Relaxed structures: ZnO

In ZnO, one Zn atom in 18 was replaced by Cu or Ga. All runs used one cell of 36 atoms, in which the atoms and the lattice relaxed.

Cu substituting for Zn in ZnO (P63mc), 1 in 18, spin-polarized, relaxed in PBEsol (VASP):
{"group": "R3m", "cell": {"a": 9.693, "c": 15.713}, "sites": [["Cu", "3a", 0, 0, 0.778], ["O", "3a", 0, 0, 0.3188], ["O", "3a", 0, 0, 0.6504], ["O", "3a", 0, 0, 0.9867], ["O", "9b", 0.1104, 0.5552, 0.819], ["O", "9b", 0.1107, 0.5553, 0.1518], ["O", "9b", 0.1109, 0.2218, 0.8195], ["O", "18c", 0.0004, 0.3335, 0.6523], ["Zn", "3a", 0, 0, 0.1125], ["Zn", "3a", 0, 0, 0.445], ["Zn", "9b", 0.1106, 0.2212, 0.9451], ["Zn", "9b", 0.1107, 0.5554, 0.9451], ["Zn", "9b", 0.1109, 0.2218, 0.6114], ["Zn", "18c", 0.0002, 0.3325, 0.7782]]}

Ga substituting for Zn in ZnO (P63mc), 1 in 18, relaxed in PBEsol (VASP):
{"group": "R3m", "cell": {"a": 9.721, "c": 15.734}, "sites": [["Ga", "3a", 0, 0, 0.7789], ["O", "3a", 0, 0, 0.3191], ["O", "3a", 0, 0, 0.659], ["O", "3a", 0, 0, 0.9843], ["O", "9b", 0.106, 0.2121, 0.8169], ["O", "9b", 0.1109, 0.2219, 0.4865], ["O", "9b", 0.111, 0.2219, 0.1518], ["O", "18c", 0.0001, 0.3336, 0.9854], ["Zn", "3a", 0, 0, 0.1108], ["Zn", "3a", 0, 0, 0.4446], ["Zn", "9b", 0.1094, 0.5547, 0.2784], ["Zn", "9b", 0.1105, 0.5552, 0.613], ["Zn", "9b", 0.1106, 0.2212, 0.278], ["Zn", "18c", 0.0026, 0.3349, 0.1112]]}
